Relaxed structures: PtSe2

In a sheet of PtSe2, a fraction x of the Se atoms was replaced by S. Every composition used one cell of 9 atoms with 6 of these sites, and the atoms and the in-plane lattice relaxed.

A sheet of Pt3Se4S2, relaxed in PBE (Quantum ESPRESSO):
9
Lattice="-0.0023 6.3865 0 -5.5274 -3.1912 0 0 0 15.574" pbc="T T F"
Se -3.685 -2.102 6.453
Se -1.821 1.052 6.453
S -0.023 4.245 6.605
Pt -3.709 0.042 7.787
Pt -5.506 3.155 7.787
Pt -1.844 3.194 7.787
S -3.665 2.143 8.969
Se -1.865 -1.051 9.121
Se -0.001 2.103 9.121

A sheet of Pt3Se2S4, relaxed in PBE (Quantum ESPRESSO):
9
Lattice="-0.0018 6.2846 0 -5.4399 -3.1408 0 0 0 15.5256" pbc="T T F"
Se -3.606 -2.082 6.403
S -1.814 1.024 6.557
S -0.022 4.201 6.557
Pt -3.648 0.037 7.763
Pt 0 0 7.763
Pt -1.794 3.107 7.763
S -5.42 -1.058 8.968
S -3.628 2.119 8.968
Se -1.834 -1.059 9.123

A sheet of Pt3SeS5, relaxed in PBE (Quantum ESPRESSO):
9
Lattice="0 6.2362 0 -5.4007 -3.1181 0 0 0 15.5015" pbc="T T F"
Se -3.6 -2.079 6.396
S -1.8 1.039 6.553
S 0 4.157 6.553
Pt -3.6 0.023 7.766
Pt -0.02 -0.012 7.766
Pt -1.78 3.106 7.766
S -5.381 -1.051 8.986
S -1.82 -1.051 8.986
S -3.6 2.102 8.986
